Computed properties of Cs3KCu3Ag (Pmm2)

This crystal was built from Cs4Au3Ag (Pmm2) by replacing Au by Cu, then replacing 25% of the Cs by K in an ordered pattern.

Structure relaxed by r2SCAN in our DFT code. Relaxed separately: PBEsol (our DFT code) and the machine-learned potential PET-OMAD-S.

Computing times, on virtual CPUs of a shared AMD EPYC server
Method | k-points | One run
r2SCAN (our DFT code) | 9×8×3 | 3 min on 1 CPU
PBEsol (our DFT code) | 9×8×3 | 1.9 min on 1 CPU
HSE06 (VASP) | 5×4×2 | not given
HSEsol+SOC (our DFT code) | 9×8×3 | 8.1 min on 16 CPUs
PET-OMAD-S | n/a | under 1 s on 1 CPU
One run is the wall time to compute the 8-atom cell from scratch, at fixed geometry with those k-points, plus any analysis of its bands, orbitals and charges, which differs between methods.

The crystal is orthorhombic (Pmm2). Its primitive cell in extended XYZ format, in Å:
8
Lattice="-4.7711 0 0 0 -5.4572 0 0 0 11.6485" pbc="T T T"
Ag 0 0 7.906
K 0 0 11.55
Cs 0 -2.729 5.584
Cs -2.386 0 3.229
Cs -2.386 -2.729 9.313
Cu 0 -2.729 1.597
Cu -2.386 0 7.039
Cu -2.386 -2.729 1.284

Method | Formation energy (eV/atom) | Volume per atom (Å³)
r2SCAN | 0.297 | 37.91
PBEsol | 0.336 | 35.84
PET-OMAD-S | 0.337 | 35.96

It has no band gap in r2SCAN. It has none in HSEsol+SOC either.

At 0 K, r2SCAN finds no imaginary vibration at the zone centre, though PET-OMAD-S finds a vibration that is very soft or unstable. In r2SCAN it is unstable against its elements.